Relaxed structures: Cu2BiInSe4

In Cu2BiInSe4, one Bi atom in 4 was replaced by Ti, Cd or Sb. All runs used one cell of 32 atoms, in which the atoms and the lattice relaxed.

Cu2BiInSe4 (I-42m), relaxed in r2SCAN+D3(BJ):
{"group": "I-42m", "cell": {"a": 5.965, "c": 11.585}, "sites": [["Bi", "2a", 0, 0, 0], ["Cu", "4d", 0, 0.5, 0.25], ["In", "2b", 0, 0, 0.5], ["Se", "8i", 0.2331, 0.2331, 0.6477]]}

Ti substituting for Bi in Cu2BiInSe4 (I-42m), 1 in 4, spin-polarized, relaxed in r2SCAN:
{"group": "I-4m2", "cell": {"a": 8.406, "c": 23.124}, "sites": [["Bi", "2b", 0, 0, 0.5], ["Bi", "2c", 0, 0.5, 0.25], ["Bi", "2d", 0, 0.5, 0.75], ["Cu", "16j", 0.2426, 0.2451, 0.1224], ["In", "4e", 0, 0, 0.2557], ["In", "4f", 0, 0.5, 0.5002], ["Se", "8i", 0, 0.2276, 0.8216], ["Se", "8i", 0, 0.2408, 0.3282], ["Se", "8i", 0, 0.2417, 0.0638], ["Se", "8i", 0, 0.2671, 0.5747], ["Ti", "2a", 0, 0, 0]]}

Ti substituting for Bi in Cu2BiInSe4 (I-42m), 1 in 4, spin-polarized, relaxed in PBEsol (doubtful):
{"group": "I-4m2", "cell": {"a": 8.322, "c": 23.009}, "sites": [["Bi", "2b", 0, 0, 0.5], ["Bi", "2c", 0, 0.5, 0.25], ["Bi", "2d", 0, 0.5, 0.75], ["Cu", "16j", 0.2435, 0.2437, 0.8775], ["In", "4e", 0, 0, 0.2573], ["In", "4f", 0, 0.5, 0.0017], ["Se", "8i", 0, 0.2267, 0.8217], ["Se", "8i", 0, 0.2323, 0.0652], ["Se", "8i", 0, 0.243, 0.3302], ["Se", "8i", 0, 0.2678, 0.5752], ["Ti", "2a", 0, 0, 0]]}

Ti substituting for Bi in Cu2BiInSe4 (I-42m), 1 in 4, spin-polarized, relaxed in r2SCAN+D3(BJ):
{"group": "I-4m2", "cell": {"a": 8.363, "c": 22.964}, "sites": [["Bi", "2b", 0, 0, 0.5], ["Bi", "2c", 0, 0.5, 0.25], ["Bi", "2d", 0, 0.5, 0.75], ["Cu", "16j", 0.2423, 0.2448, 0.1224], ["In", "4e", 0, 0, 0.2561], ["In", "4f", 0, 0.5, 0.5002], ["Se", "8i", 0, 0.2271, 0.8216], ["Se", "8i", 0, 0.2411, 0.3286], ["Se", "8i", 0, 0.2418, 0.0639], ["Se", "8i", 0, 0.2673, 0.5749], ["Ti", "2a", 0, 0, 0]]}

Ti substituting for Bi in Cu2BiInSe4 (I-42m), 1 in 4, spin-polarized, relaxed in HSE06:
{"group": "I-4m2", "cell": {"a": 8.462, "c": 23.158}, "sites": [["Bi", "2b", 0, 0, 0.5], ["Bi", "2c", 0, 0.5, 0.25], ["Bi", "2d", 0, 0.5, 0.75], ["Cu", "16j", 0.242, 0.2454, 0.1227], ["In", "4e", 0, 0, 0.255], ["In", "4f", 0, 0.5, 0.5015], ["Se", "8i", 0, 0.2286, 0.8204], ["Se", "8i", 0, 0.24, 0.326], ["Se", "8i", 0, 0.2442, 0.0624], ["Se", "8i", 0, 0.2655, 0.5736], ["Ti", "2a", 0, 0, 0]]}

Cd substituting for Bi in Cu2BiInSe4 (I-42m), 1 in 4, relaxed in r2SCAN:
{"group": "I-4m2", "cell": {"a": 8.427, "c": 23.187}, "sites": [["Bi", "2b", 0, 0, 0.5], ["Bi", "2c", 0, 0.5, 0.25], ["Bi", "2d", 0, 0.5, 0.75], ["Cd", "2a", 0, 0, 0], ["Cu", "16j", 0.2461, 0.2493, 0.1229], ["In", "4e", 0, 0, 0.251], ["In", "4f", 0, 0.5, 0.0024], ["Se", "8i", 0, 0.2335, 0.8238], ["Se", "8i", 0, 0.2355, 0.3249], ["Se", "8i", 0, 0.2525, 0.069], ["Se", "8i", 0, 0.2672, 0.5736]]}

Cd substituting for Bi in Cu2BiInSe4 (I-42m), 1 in 4, relaxed in PBEsol:
{"group": "I-4m2", "cell": {"a": 8.346, "c": 23.071}, "sites": [["Bi", "2b", 0, 0, 0.5], ["Bi", "2c", 0, 0.5, 0.25], ["Bi", "2d", 0, 0.5, 0.75], ["Cd", "2a", 0, 0, 0], ["Cu", "16j", 0.2461, 0.2497, 0.123], ["In", "4e", 0, 0, 0.2507], ["In", "4f", 0, 0.5, 0.0025], ["Se", "8i", 0, 0.2343, 0.825], ["Se", "8i", 0, 0.2357, 0.3258], ["Se", "8i", 0, 0.2509, 0.0697], ["Se", "8i", 0, 0.2669, 0.5745]]}

Cd substituting for Bi in Cu2BiInSe4 (I-42m), 1 in 4, relaxed in r2SCAN+D3(BJ):
{"group": "I-4m2", "cell": {"a": 8.381, "c": 23.04}, "sites": [["Bi", "2b", 0, 0, 0.5], ["Bi", "2c", 0, 0.5, 0.25], ["Bi", "2d", 0, 0.5, 0.75], ["Cd", "2a", 0, 0, 0], ["Cu", "16j", 0.246, 0.2492, 0.1229], ["In", "4e", 0, 0, 0.2511], ["In", "4f", 0, 0.5, 0.0024], ["Se", "8i", 0, 0.2333, 0.824], ["Se", "8i", 0, 0.2354, 0.3251], ["Se", "8i", 0, 0.2523, 0.0691], ["Se", "8i", 0, 0.2674, 0.5738]]}

Cd substituting for Bi in Cu2BiInSe4 (I-42m), 1 in 4, relaxed in HSE06:
{"group": "I-4m2", "cell": {"a": 8.475, "c": 23.183}, "sites": [["Bi", "2b", 0, 0, 0.5], ["Bi", "2c", 0, 0.5, 0.25], ["Bi", "2d", 0, 0.5, 0.75], ["Cd", "2a", 0, 0, 0], ["Cu", "16j", 0.2478, 0.249, 0.1226], ["In", "4e", 0, 0, 0.2509], ["In", "4f", 0, 0.5, 0.0053], ["Se", "8i", 0, 0.2346, 0.323], ["Se", "8i", 0, 0.2356, 0.8223], ["Se", "8i", 0, 0.2512, 0.0691], ["Se", "8i", 0, 0.2674, 0.5705]]}

Sb substituting for Bi in Cu2BiInSe4 (I-42m), 1 in 4, relaxed in r2SCAN:
{"group": "I-4m2", "cell": {"a": 8.465, "c": 23.326}, "sites": [["Bi", "2b", 0, 0, 0.5], ["Bi", "2c", 0, 0.5, 0.25], ["Bi", "2d", 0, 0.5, 0.75], ["Cu", "16j", 0.2487, 0.2493, 0.1246], ["In", "4e", 0, 0, 0.2507], ["In", "4f", 0, 0.5, 0.5002], ["Sb", "2a", 0, 0, 0], ["Se", "8i", 0, 0.2326, 0.8234], ["Se", "8i", 0, 0.2342, 0.3242], ["Se", "8i", 0, 0.2636, 0.0725], ["Se", "8i", 0, 0.2666, 0.5738]]}

Sb substituting for Bi in Cu2BiInSe4 (I-42m), 1 in 4, relaxed in PBEsol:
{"group": "I-4m2", "cell": {"a": 8.384, "c": 23.209}, "sites": [["Bi", "2b", 0, 0, 0.5], ["Bi", "2c", 0, 0.5, 0.25], ["Bi", "2d", 0, 0.5, 0.75], ["Cu", "16j", 0.2487, 0.2493, 0.1246], ["In", "4e", 0, 0, 0.2508], ["In", "4f", 0, 0.5, 0.5002], ["Sb", "2a", 0, 0, 0], ["Se", "8i", 0, 0.2329, 0.8244], ["Se", "8i", 0, 0.2348, 0.3253], ["Se", "8i", 0, 0.2629, 0.0734], ["Se", "8i", 0, 0.2662, 0.5748]]}

Sb substituting for Bi in Cu2BiInSe4 (I-42m), 1 in 4, relaxed in r2SCAN+D3(BJ):
{"group": "I-4m2", "cell": {"a": 8.418, "c": 23.184}, "sites": [["Bi", "2b", 0, 0, 0.5], ["Bi", "2c", 0, 0.5, 0.25], ["Bi", "2d", 0, 0.5, 0.75], ["Cu", "16j", 0.2487, 0.2493, 0.1246], ["In", "4e", 0, 0, 0.2508], ["In", "4f", 0, 0.5, 0.5002], ["Sb", "2a", 0, 0, 0], ["Se", "8i", 0, 0.2323, 0.8236], ["Se", "8i", 0, 0.2342, 0.3245], ["Se", "8i", 0, 0.2637, 0.0727], ["Se", "8i", 0, 0.2668, 0.574]]}

Sb substituting for Bi in Cu2BiInSe4 (I-42m), 1 in 4, relaxed in HSE06:
{"group": "I-4m2", "cell": {"a": 8.532, "c": 23.283}, "sites": [["Bi", "2b", 0, 0, 0.5], ["Bi", "2c", 0, 0.5, 0.25], ["Bi", "2d", 0, 0.5, 0.75], ["Cu", "16j", 0.2486, 0.2492, 0.1246], ["In", "4e", 0, 0, 0.2508], ["In", "4f", 0, 0.5, 0.5004], ["Sb", "2a", 0, 0, 0], ["Se", "8i", 0, 0.2329, 0.8218], ["Se", "8i", 0, 0.2346, 0.3226], ["Se", "8i", 0, 0.263, 0.0707], ["Se", "8i", 0, 0.2661, 0.5723]]}
